Computed properties of IrPd2Al3 (P4/mmm)

IrPd2Al3 was derived from IrNi2Al3 (P4/mmm; itself made from NiAl by substitution) by replacing Ni by Pd.

How was it computed?
PBEsol: plane-wave DFT, gave the structure
MACE-MPA-0: machine-learned potential, relaxed for itself

Computing times, on virtual CPUs of a shared Intel Xeon (Granite Rapids) server
Method | k-points | One run
PBEsol | 13×13×5 | 31 s on 1 CPU
r2SCAN | 13×13×5 | 21 s on 1 CPU
MACE-MPA-0 | n/a | under 1 s on 1 CPU
One run is the wall time to compute the 6-atom cell from scratch, at fixed geometry with those k-points, plus any analysis of its bands, orbitals and charges, which differs between methods.

The plasma energy is the unscreened one, from the bands' slopes on the Fermi surface, which was sampled on a fine grid of its own, and not on the k-mesh. It is not the plasmon's energy, which is shifted by transitions between bands. Among metals that have been measured, Drude fits to optical data mostly come within 10% of such values for simple and noble metals. They are up to about 40% lower for transition metals and their compounds, and lower still for strongly correlated ones. The mean over directions is a root mean square. Spin-orbit coupling can matter with Ir: in tests on metals with 5d elements, it lowered the plasma energy by 5% typically and 17% at most. The resistivity is only the part that phonons cause in a perfect, ordered crystal, by the Boltzmann equation with harmonic phonons and no thermal expansion. In tests, half of 39 compounds measured 1.2 to 2 times PBEsol's, in part from their defects. A third measured more, carbides often several times as much, and a few somewhat less. Spin-orbit coupling is left out, and can matter with Ir: in tests with Ta, W, Re, Ir and Pt, leaving it out put the resistivity 4 to 36% low. The mean over directions is the inverse of the mean conductivity, and is near a polycrystal's value.

Where are the atoms?
Tetragonal, P4/mmm (No. 123), with a = 2.956 Å, c = 9.505 Å
Al 2h (1/2, 1/2, 0.162), 1d (1/2, 1/2, 1/2)
Pd 2g (0, 0, 0.330)
Ir 1a (0, 0, 0)

What does the calculation predict?
Property | PBEsol | MACE-MPA-0
Formation energy (eV/atom) | −0.902 | −0.889
Volume per atom (Å³) | 13.84 | 14.11
Resistivity from phonons at 300 K (mean over directions), in μΩ cm | 10.24 | n/a
Drude plasma energy (mean over directions), in eV | 6.01 | n/a

It has no band gap in PBEsol.

What is known of its stability?
At 0 K, PBEsol finds no imaginary vibration in a supercell of 108 atoms.